Relaxed structures: C23H25NO4

Hydrostatic pressure was applied to C23H25NO4. The atoms and the lattice relaxed at each pressure.

C23H25NO4 (P-1), at 2 GPa, relaxed in rVV10 (VASP) (doubtful: two programs disagree under rVV10):
{"group": "P-1", "cell": {"a": 9.057, "b": 9.884, "c": 10.738, "alpha": 77.57, "beta": 67.33, "gamma": 82.5}, "sites": [["C", "2i", 0.0039, 0.3367, 0.1235], ["C", "2i", 0.008, 0.9378, 0.6882], ["C", "2i", 0.0305, 0.1838, 0.9554], ["C", "2i", 0.0737, 0.1998, 0.075], ["C", "2i", 0.1129, 0.3319, 0.6019], ["C", "2i", 0.1232, 0.4706, 0.5978], ["C", "2i", 0.2254, 0.0904, 0.6311], ["C", "2i", 0.2314, 0.2326, 0.6286], ["C", "2i", 0.2511, 0.517, 0.6208], ["C", "2i", 0.2543, 0.1839, 0.0374], ["C", "2i", 0.2834, 0.5238, 0.2217], ["C", "2i", 0.2943, 0.6756, 0.1545], ["C", "2i", 0.3455, 0.9939, 0.6547], ["C", "2i", 0.3519, 0.8518, 0.6445], ["C", "2i", 0.3553, 0.6964, 0.9996], ["C", "2i", 0.3602, 0.2795, 0.6543], ["C", "2i", 0.3652, 0.424, 0.6494], ["C", "2i", 0.3786, 0.7711, 0.3062], ["C", "2i", 0.4033, 0.1917, 0.3088], ["C", "2i", 0.4058, 0.056, 0.2974], ["C", "2i", 0.4722, 0.0414, 0.6815], ["C", "2i", 0.4744, 0.7618, 0.6615], ["C", "2i", 0.4784, 0.183, 0.6795], ["H", "2i", 0.0144, 0.2956, 0.5855], ["H", "2i", 0.0202, 0.3413, 0.2182], ["H", "2i", 0.0339, 0.5471, 0.5769], ["H", "2i", 0.0554, 0.2791, 0.878], ["H", "2i", 0.0661, 0.4219, 0.0435], ["H", "2i", 0.0893, 0.0782, 0.5101], ["H", "2i", 0.0966, 0.8356, 0.0091], ["H", "2i", 0.0995, 0.097, 0.9073], ["H", "2i", 0.1245, 0.6483, 0.8584], ["H", "2i", 0.1811, 0.735, 0.1974], ["H", "2i", 0.1999, 0.4746, 0.1959], ["H", "2i", 0.2426, 0.5104, 0.3336], ["H", "2i", 0.2575, 0.6271, 0.6138], ["H", "2i", 0.2636, 0.8177, 0.614], ["H", "2i", 0.2782, 0.6474, 0.9664], ["H", "2i", 0.2897, 0.2037, 0.1179], ["H", "2i", 0.3, 0.0792, 0.0161], ["H", "2i", 0.3042, 0.262, 0.2987], ["H", "2i", 0.31, 0.0209, 0.2775], ["H", "2i", 0.311, 0.258, 0.9435], ["H", "2i", 0.3603, 0.8067, 0.9526], ["H", "2i", 0.4021, 0.4711, 0.1828], ["H", "2i", 0.463, 0.4594, 0.6672], ["H", "2i", 0.4767, 0.6486, 0.961], ["H", "2i", 0.4814, 0.6552, 0.6476], ["N", "2i", 0.1014, 0.0434, 0.6041], ["O", "2i", 0.0054, 0.9198, 0.8175], ["O", "2i", 0.0675, 0.1311, 0.3497], ["O", "2i", 0.2419, 0.7709, 0.3933], ["O", "2i", 0.4186, 0.7332, 0.1833]]}

C23H25NO4 (P-1), at 2 GPa, relaxed in optB88-vdW (VASP):
{"group": "P-1", "cell": {"a": 9.059, "b": 9.895, "c": 10.718, "alpha": 77.51, "beta": 67.52, "gamma": 82.7}, "sites": [["C", "2i", 0.0014, 0.6635, 0.8717], ["C", "2i", 0.0077, 0.938, 0.6882], ["C", "2i", 0.0273, 0.1873, 0.9573], ["C", "2i", 0.0708, 0.2019, 0.0772], ["C", "2i", 0.1126, 0.3305, 0.6035], ["C", "2i", 0.1241, 0.4689, 0.5982], ["C", "2i", 0.2245, 0.09, 0.6322], ["C", "2i", 0.2306, 0.2316, 0.6302], ["C", "2i", 0.2509, 0.19, 0.0386], ["C", "2i", 0.2526, 0.5151, 0.62], ["C", "2i", 0.2832, 0.525, 0.2251], ["C", "2i", 0.2968, 0.6752, 0.1538], ["C", "2i", 0.3447, 0.994, 0.6546], ["C", "2i", 0.3517, 0.8529, 0.6421], ["C", "2i", 0.3593, 0.2781, 0.656], ["C", "2i", 0.3595, 0.6912, 0.9991], ["C", "2i", 0.3656, 0.4224, 0.65], ["C", "2i", 0.3806, 0.7723, 0.3039], ["C", "2i", 0.403, 0.1904, 0.3126], ["C", "2i", 0.4063, 0.0559, 0.2988], ["C", "2i", 0.4711, 0.0409, 0.6818], ["C", "2i", 0.4748, 0.7636, 0.6573], ["C", "2i", 0.4768, 0.1819, 0.6813], ["H", "2i", 0.0137, 0.294, 0.5875], ["H", "2i", 0.0139, 0.3391, 0.224], ["H", "2i", 0.0352, 0.5454, 0.577], ["H", "2i", 0.0536, 0.2826, 0.8799], ["H", "2i", 0.0605, 0.4234, 0.0504], ["H", "2i", 0.0892, 0.0784, 0.51], ["H", "2i", 0.095, 0.1002, 0.9094], ["H", "2i", 0.1003, 0.8309, 0.007], ["H", "2i", 0.1293, 0.6498, 0.8547], ["H", "2i", 0.1845, 0.7361, 0.1937], ["H", "2i", 0.2006, 0.4745, 0.1991], ["H", "2i", 0.2405, 0.5147, 0.337], ["H", "2i", 0.2606, 0.6253, 0.6109], ["H", "2i", 0.2631, 0.8192, 0.6113], ["H", "2i", 0.2833, 0.6394, 0.9671], ["H", "2i", 0.2858, 0.2088, 0.1199], ["H", "2i", 0.2999, 0.0873, 0.0141], ["H", "2i", 0.3033, 0.2605, 0.3042], ["H", "2i", 0.3047, 0.2671, 0.9463], ["H", "2i", 0.3106, 0.0209, 0.2784], ["H", "2i", 0.3651, 0.8005, 0.9489], ["H", "2i", 0.4014, 0.4715, 0.1894], ["H", "2i", 0.4641, 0.4579, 0.6668], ["H", "2i", 0.4807, 0.6432, 0.9635], ["H", "2i", 0.4827, 0.6577, 0.6415], ["N", "2i", 0.1009, 0.0436, 0.6045], ["O", "2i", 0.005, 0.9192, 0.8173], ["O", "2i", 0.0676, 0.1306, 0.35], ["O", "2i", 0.2445, 0.7722, 0.3903], ["O", "2i", 0.4204, 0.7337, 0.1818]]}

C23H25NO4 (P-1), at 2 GPa, relaxed in LDA (CP2K):
{"group": "P-1", "cell": {"a": 8.913, "b": 9.84, "c": 10.446, "alpha": 76.68, "beta": 68.19, "gamma": 84.49}, "sites": [["C", "2i", 0.0015, 0.6642, 0.8715], ["C", "2i", 0.0047, 0.939, 0.6883], ["C", "2i", 0.0235, 0.1933, 0.9538], ["C", "2i", 0.0696, 0.2055, 0.0751], ["C", "2i", 0.1098, 0.3312, 0.6034], ["C", "2i", 0.1203, 0.4694, 0.6007], ["C", "2i", 0.2229, 0.0946, 0.6282], ["C", "2i", 0.23, 0.2357, 0.6274], ["C", "2i", 0.2499, 0.1972, 0.0355], ["C", "2i", 0.2502, 0.518, 0.6228], ["C", "2i", 0.2844, 0.5063, 0.2314], ["C", "2i", 0.2969, 0.657, 0.1584], ["C", "2i", 0.3429, 0.0003, 0.6509], ["C", "2i", 0.346, 0.86, 0.6394], ["C", "2i", 0.354, 0.6776, 0.0015], ["C", "2i", 0.3602, 0.2841, 0.6536], ["C", "2i", 0.3658, 0.4279, 0.6499], ["C", "2i", 0.3796, 0.7631, 0.3044], ["C", "2i", 0.4084, 0.0469, 0.2996], ["C", "2i", 0.4099, 0.1816, 0.3107], ["C", "2i", 0.4667, 0.7713, 0.6581], ["C", "2i", 0.4711, 0.0487, 0.6785], ["C", "2i", 0.4784, 0.1897, 0.6783], ["H", "2i", 0.0078, 0.2917, 0.5885], ["H", "2i", 0.017, 0.3366, 0.2264], ["H", "2i", 0.0288, 0.5441, 0.5807], ["H", "2i", 0.0571, 0.2888, 0.8709], ["H", "2i", 0.0578, 0.4277, 0.0488], ["H", "2i", 0.0846, 0.1042, 0.9076], ["H", "2i", 0.0859, 0.0823, 0.5004], ["H", "2i", 0.1073, 0.8213, 0.011], ["H", "2i", 0.132, 0.6557, 0.8508], ["H", "2i", 0.183, 0.7137, 0.2015], ["H", "2i", 0.1981, 0.4526, 0.2079], ["H", "2i", 0.2451, 0.4932, 0.3466], ["H", "2i", 0.2556, 0.8264, 0.6061], ["H", "2i", 0.2577, 0.6293, 0.616], ["H", "2i", 0.2709, 0.6286, 0.9702], ["H", "2i", 0.2874, 0.2115, 0.1201], ["H", "2i", 0.2973, 0.0962, 0.0079], ["H", "2i", 0.3066, 0.2782, 0.9414], ["H", "2i", 0.3091, 0.0114, 0.2794], ["H", "2i", 0.3106, 0.2511, 0.2996], ["H", "2i", 0.3643, 0.7885, 0.9488], ["H", "2i", 0.4031, 0.4551, 0.1933], ["H", "2i", 0.4661, 0.4655, 0.6678], ["H", "2i", 0.4715, 0.6647, 0.6433], ["H", "2i", 0.4742, 0.6294, 0.9616], ["N", "2i", 0.0977, 0.0468, 0.6008], ["O", "2i", 0.0061, 0.9176, 0.8179], ["O", "2i", 0.0752, 0.1309, 0.348], ["O", "2i", 0.2409, 0.7672, 0.3872], ["O", "2i", 0.4212, 0.7173, 0.1856]]}
